Relaxed structures from a DFT study of Au on C's site in SiC (F-43m)

They can include metastable forms and reference structures, such as a clean host or a free molecule. Learned potentials proposed many of the starting structures, and made any amorphous part.

A periodic cell (AuC35Si36, charge -3), relaxed in DD-RSH-CAM:
72
Lattice="0 -4.3567 8.7134 8.7134 0 4.3567 -4.3567 8.7134 0" pbc="T T T"
Au 1.26 1.056 1.041
C -1.144 3.336 1.074
Si -2.199 4.388 2.193
Si 0.037 6.497 2.196
Si -0.138 2.339 2.28
Si 2.393 -0.263 2.45
C -1.095 1.098 3.306
C 1.11 3.317 3.29
C -1.084 5.435 3.282
C 3.274 5.446 3.272
C 1.102 7.613 3.278
C 1.079 -1.197 3.394
C 3.348 1.088 3.368
Si 4.127 8.563 4.234
Si 2.195 2.197 4.346
Si 0.01 0.004 4.366
Si 4.4 -0.006 4.406
Si -2.164 2.193 4.374
Si 6.534 2.191 4.355
Si -0.009 4.366 4.383
Si 4.359 4.366 4.358
Si -2.163 6.482 4.422
Si 2.16 6.494 4.358
C 1.092 1.142 5.415
C 3.28 -1.089 5.46
C 5.488 1.098 5.478
C -1.092 3.28 5.46
C 3.278 3.282 5.451
C -3.275 5.41 5.496
C 1.084 5.442 5.453
C 5.427 5.47 5.46
C 3.191 7.55 5.467
Si -0.006 -2.169 6.543
Si 4.374 -2.176 6.542
Si 2.195 0.063 6.488
Si -0.008 2.198 6.544
Si 4.37 2.196 6.542
Si 2.183 4.364 6.547
Si 6.561 0.008 6.557
Si -2.182 4.35 6.573
Si 4.345 6.547 6.56
C 1.063 -0.962 7.511
C 5.459 -1.078 7.627
C -1.098 1.11 7.628
C 3.28 1.112 7.615
C -3.284 3.24 7.62
C 1.089 3.274 7.63
C 5.452 3.277 7.635
C 3.263 5.442 7.64
C -1.064 5.45 7.585
Si 2.384 -1.845 8.487
Si 6.531 -2.168 8.713
Si 0 0.023 8.701
Si 4.41 0.058 8.698
Si -2.182 2.195 8.729
Si 2.186 2.183 8.703
Si -0.03 4.358 8.712
Si 4.354 4.355 8.723
C 5.413 -3.266 9.785
C 7.617 -1.083 9.808
C 3.373 -0.972 9.816
C 1.125 1.065 9.802
C 5.476 1.117 9.805
C -1.006 3.178 9.81
C 3.262 3.261 9.802
Si 4.34 -2.177 10.889
Si 2.21 0.004 10.888
Si 6.54 0.012 10.903
Si 4.355 2.163 10.883
Si 2.143 4.351 10.859
C 7.544 -3.263 11.914
C 5.445 -1.083 11.983

A periodic cell (AuC35Si36, charge -2, net moment 1 μB), relaxed in DD-RSH-CAM:
72
Lattice="0 -4.3567 8.7134 8.7134 0 4.3567 -4.3567 8.7134 0" pbc="T T T"
Au 1.134 0.988 1.049
C -1.132 3.32 1.073
Si -2.204 4.38 2.185
Si 0.016 6.502 2.184
Si -0.156 2.34 2.335
Si 2.419 -0.194 2.454
C -1.123 1.085 3.316
C 1.107 3.319 3.301
C -1.095 5.434 3.275
C 3.262 5.438 3.261
C 1.088 7.609 3.262
C 1.081 -1.161 3.352
C 3.372 1.103 3.379
Si 6.533 2.186 4.346
Si 2.154 6.497 4.344
Si 0 0 4.358
Si 4.409 -0.01 4.406
Si 2.193 2.195 4.352
Si -0.016 4.362 4.377
Si 4.351 4.362 4.351
Si -2.173 6.495 4.399
C 1.091 1.121 5.418
C -1.102 3.266 5.447
C 1.078 5.436 5.44
C 5.424 5.465 5.449
C 3.191 7.562 5.445
C 3.277 -1.095 5.451
C 5.489 1.095 5.475
C 3.273 3.278 5.45
C -3.28 5.414 5.475
Si -0.017 -2.177 6.527
Si 2.188 0.035 6.495
Si 6.555 -0.002 6.548
Si -0.012 2.191 6.533
Si 4.364 2.19 6.536
Si 2.178 4.36 6.538
Si 0.017 6.532 6.527
Si 4.342 6.553 6.541
Si -2.193 4.337 6.55
C 1.067 -1.015 7.545
C 5.449 -1.088 7.614
C -1.1 1.101 7.619
C 3.273 1.096 7.607
C -3.288 3.21 7.576
C 1.084 3.265 7.617
C 5.441 3.273 7.628
C -1.059 5.434 7.564
C 3.259 5.448 7.627
Si 2.364 -1.952 8.505
Si 6.526 -2.168 8.702
Si -0.007 0.015 8.699
Si 4.384 0.024 8.69
Si -2.194 2.189 8.713
Si 2.177 2.174 8.692
Si 6.522 2.184 8.727
Si -0.03 4.35 8.692
Si 4.343 4.353 8.71
C 5.397 -3.268 9.763
C 7.613 -1.084 9.797
C 3.328 -1.023 9.807
C 1.108 1.068 9.795
C 5.446 1.091 9.793
C -1.037 3.206 9.799
C 3.25 3.256 9.785
Si 2.118 4.345 10.831
Si 4.349 -2.176 10.888
Si 2.194 -0.001 10.885
Si 6.531 0.006 10.893
Si 4.337 2.149 10.865
C 7.505 -3.255 11.864
C 5.441 -1.082 11.978
Si 4.083 4.183 12.831

A periodic cell (AuC35Si36, charge +1), relaxed in DD-RSH-CAM:
72
Lattice="0 -4.3567 8.7134 8.7134 0 4.3567 -4.3567 8.7134 0" pbc="T T T"
Au 1.041 1.052 1.114
C -1.128 3.309 1.081
Si -2.213 4.386 2.19
Si 0.029 6.493 2.181
Si 2.437 -0.18 2.42
Si -0.24 2.407 2.439
C 1.091 -1.119 3.306
C -1.142 1.076 3.336
C 3.358 1.102 3.347
C 1.11 3.314 3.317
C -1.089 5.44 3.276
C 3.266 5.433 3.262
C 1.093 7.61 3.263
Si 2.161 6.496 4.344
Si 0.004 0.004 4.375
Si 4.416 -0.008 4.405
Si 2.195 2.187 4.374
Si 6.525 2.18 4.355
Si -0.007 4.375 4.394
Si 4.356 4.355 4.354
Si -2.168 6.505 4.393
C 3.283 -1.094 5.45
C 1.093 1.104 5.435
C 1.103 5.441 5.445
C 5.43 5.46 5.445
C 3.233 7.594 5.443
C 5.479 1.094 5.474
C -1.094 3.262 5.451
C 3.28 3.271 5.452
C -3.274 5.428 5.458
Si -0.01 -2.182 6.514
Si 2.193 0.027 6.504
Si 6.541 0.002 6.547
Si -0.001 2.182 6.537
Si 4.365 2.184 6.541
Si -2.185 4.343 6.526
Si 2.191 4.356 6.538
Si 0.041 6.536 6.512
Si 4.354 6.536 6.533
C 1.081 -1.066 7.585
C 5.452 -1.091 7.618
C -1.087 1.09 7.624
C 3.276 1.085 7.616
C -3.272 3.215 7.576
C 1.096 3.261 7.616
C 5.44 3.271 7.634
C -1.042 5.425 7.563
C 3.269 5.453 7.624
Si 2.388 -2.013 8.499
Si 6.538 -2.173 8.706
Si 0.003 0.01 8.712
Si 4.384 0.014 8.698
Si -2.185 2.166 8.714
Si 2.183 2.171 8.698
Si 0.006 4.347 8.693
Si 4.346 4.356 8.712
Si 6.499 2.184 8.753
C 5.419 -3.267 9.768
C 3.303 -1.074 9.807
C 7.622 -1.086 9.8
C 1.108 1.069 9.796
C 5.436 1.078 9.812
C -1.047 3.226 9.795
C 3.257 3.257 9.791
Si 2.126 4.345 10.832
Si 4.38 -2.18 10.891
Si 2.187 -0.003 10.886
Si 6.539 -0.001 10.897
Si 4.338 2.138 10.859
C 7.537 -3.256 11.89
C 5.449 -1.085 11.982
Si 4.109 4.162 12.798

A periodic cell (AuC35Si36, net moment 1 μB), relaxed in DD-RSH-CAM:
72
Lattice="0 -4.3567 8.7134 8.7134 0 4.3567 -4.3567 8.7134 0" pbc="T T T"
Au 1.105 1.058 1.08
C -1.142 3.327 1.078
Si -2.213 4.39 2.188
Si 0.031 6.488 2.182
Si 2.392 -0.229 2.409
Si -0.183 2.4 2.372
C 1.081 -1.16 3.343
C -1.119 1.089 3.31
C 3.334 1.089 3.329
C 1.109 3.333 3.318
C -1.091 5.438 3.28
C 3.267 5.436 3.265
C 1.093 7.606 3.266
Si 0.004 0.002 4.367
Si 4.402 -0.009 4.393
Si 2.189 2.191 4.356
Si 6.529 2.18 4.356
Si -0.009 4.375 4.395
Si 4.356 4.357 4.355
Si -2.173 6.492 4.407
Si 2.153 6.489 4.353
C 1.091 1.117 5.42
C 3.276 3.271 5.448
C 5.423 5.463 5.45
C 3.279 -1.093 5.451
C 5.474 1.093 5.468
C -1.094 3.268 5.453
C -3.274 5.415 5.475
C 1.086 5.439 5.455
C 3.205 7.565 5.451
Si -0.006 -2.182 6.525
Si 2.189 0.042 6.491
Si 6.545 0.003 6.544
Si -0.005 2.184 6.533
Si 4.365 2.188 6.537
Si -2.188 4.34 6.546
Si 2.181 4.353 6.54
Si 0.029 6.537 6.526
Si 4.343 6.533 6.543
C 1.077 -1.022 7.55
C 5.455 -1.088 7.621
C -1.092 1.09 7.618
C 3.277 1.094 7.611
C -3.274 3.197 7.574
C 1.088 3.26 7.62
C 5.442 3.273 7.631
C -1.059 5.438 7.583
C 3.262 5.44 7.632
Si 2.373 -1.941 8.506
Si 6.534 -2.176 8.709
Si 0 0.013 8.704
Si 4.395 0.028 8.696
Si -2.186 2.165 8.714
Si 2.18 2.17 8.7
Si 6.52 2.188 8.738
Si -0.006 4.348 8.703
Si 4.347 4.35 8.719
C 5.421 -3.272 9.777
C 7.62 -1.09 9.801
C 3.334 -1.033 9.808
C 1.112 1.062 9.796
C 5.454 1.087 9.796
C -1.033 3.198 9.797
C 3.257 3.252 9.795
Si 2.138 4.344 10.849
Si 4.367 -2.182 10.887
Si 2.195 -0.001 10.887
Si 6.536 -0.001 10.892
Si 4.346 2.135 10.859
C 7.556 -3.267 11.915
C 5.446 -1.088 11.981
Si 4.135 4.14 12.856

A periodic cell (AuC35Si36, charge +2, atomic moments summing to 0.4 μB), relaxed in r2SCAN:
72
Lattice="0 -4.3567 8.7134 8.7134 0 4.3567 -4.3567 8.7134 0" pbc="T T T"
Au 1.03 1.203 1.136
C -1.145 3.319 1.076
Si -2.229 4.395 2.193
Si 0.031 6.493 2.181
Si 2.387 -0.206 2.358
Si -0.322 2.458 2.497
C 1.081 -1.112 3.29
C -1.167 1.069 3.349
C 3.299 1.093 3.287
C 1.106 3.31 3.314
C -1.092 5.445 3.273
C 3.264 5.434 3.262
C 1.094 7.611 3.26
Si 2.161 6.499 4.342
Si -0.009 -0.001 4.381
Si 4.395 -0.012 4.378
Si 2.183 2.182 4.372
Si 6.515 2.181 4.36
Si 4.352 4.349 4.353
Si -0.012 4.381 4.396
Si -2.171 6.508 4.388
C 3.28 -1.091 5.44
C 1.085 1.099 5.433
C 3.274 3.263 5.444
C 1.113 5.444 5.442
C 5.423 5.461 5.439
C 5.455 1.092 5.455
C -1.094 3.264 5.456
C -3.273 5.434 5.454
C 3.239 7.602 5.451
Si 0 -2.181 6.517
Si 2.195 0.032 6.498
Si 6.523 0.006 6.542
Si -0.001 2.18 6.538
Si 4.357 2.186 6.536
Si 2.192 4.35 6.536
Si -2.178 4.351 6.523
Si 0.051 6.545 6.5
Si 4.346 6.525 6.535
C 1.088 -1.065 7.587
C 5.451 -1.088 7.62
C -1.087 1.085 7.622
C 3.274 1.087 7.615
C -3.264 3.231 7.593
C 1.099 3.257 7.616
C 5.43 3.272 7.633
C -1.021 5.426 7.555
C 3.265 5.448 7.625
Si 2.431 -1.992 8.464
Si 6.541 -2.174 8.706
Si 0.003 0.012 8.71
Si 4.387 0.024 8.695
Si -2.183 2.155 8.71
Si 2.184 2.172 8.701
Si 0.027 4.347 8.695
Si 4.343 4.356 8.715
Si 6.484 2.192 8.764
C 5.441 -3.268 9.784
C 3.306 -1.07 9.806
C 7.62 -1.094 9.808
C 1.105 1.069 9.794
C 5.432 1.082 9.826
C -1.05 3.225 9.784
C 3.26 3.258 9.799
Si 4.381 -2.182 10.884
Si 2.184 0 10.886
Si 6.535 -0.005 10.9
Si 4.335 2.143 10.866
Si 2.149 4.343 10.854
C 7.595 -3.26 11.952
C 5.445 -1.094 11.981
Si 4.163 4.149 12.863
